Crystal record: LuIn2 (P6/mmm)

This crystal was modelled from GdGa2 (P6/mmm) by replacing Ga by In, then replacing Gd by Lu.

The geometry is from PBEsol (VASP, 500 eV cutoff) under symmetry constraints. Single-point runs followed with the hybrid HSE06 (VASP). Values from the machine-learned potential MACE-MPA-0 and r2SCAN (VASP) follow a separate relaxation.

Computing times, on virtual CPUs of a shared Intel Xeon server
Method | k-points | One run
PBEsol (VASP) | 10×10×12 | 64 s on 1 CPU
r2SCAN+SOC (VASP) | 10×10×12 | 1.8 min on 8 CPUs
r2SCAN (VASP) | 10×10×12 | 85 s on 2 CPUs
SCAN+rVV10 (VASP) | 10×10×12 | 2.9 min on 2 CPUs
HSE06 (VASP) | 8×8×10 | 11 min on 16 CPUs
MACE-MPA-0 | n/a | under 1 s on 1 CPU
One run is the wall time to compute the 3-atom cell from scratch, at fixed geometry with those k-points, plus any analysis of its bands, orbitals and charges, which differs between methods. HSE06 (VASP) takes its exact exchange from every second k-point along each axis.

The Fermi velocity is from interpolated bands, which at times puts it 10 to 20% too low. HSE06 tends to make a metal's bands too wide and its moments too large, so a GGA is often nearer to measurement. The density of states is a broadened average over interpolated bands, and can be 20% or more from the value at the Fermi level itself.

The crystal is hexagonal (P6/mmm). Its primitive cell in extended XYZ format, in Å:
3
Lattice="4.2825 2.4725 0 -4.2825 2.4725 0 0 0 3.3232" pbc="T T T"
In -1.428 2.473 1.662
In 1.428 2.473 1.662
Lu 0 0 0

Formation energy (eV/atom): PBEsol gives −0.364, MACE-MPA-0 gives −0.318, r2SCAN gives −0.422
Volume per atom (Å³): PBEsol gives 23.46, MACE-MPA-0 gives 24.96, r2SCAN gives 24.12
Bulk modulus (GPa): MACE-MPA-0 gives 53, r2SCAN gives 68
Density of states at E_F (states/eV per atom): PBEsol gives 0.39, HSE06 gives 0.30, r2SCAN gives 0.37
Shear modulus (GPa): MACE-MPA-0 gives 22, r2SCAN gives 29
Debye temperature from elasticity (K): MACE-MPA-0 gives 178, r2SCAN gives 204
Highest phonon at Γ (cm⁻¹): MACE-MPA-0 gives 141, r2SCAN gives 163
Mean Fermi velocity (10⁵ m/s): PBEsol gives 6.5, HSE06 gives 8.1, r2SCAN gives 7.0

It has no band gap in PBEsol, and the states at the Fermi level are mainly Lu d and In p. It has none in HSE06 either.

At 0 K, r2SCAN finds no imaginary vibration at the zone centre, though MACE-MPA-0 finds a vibration that is very soft or unstable.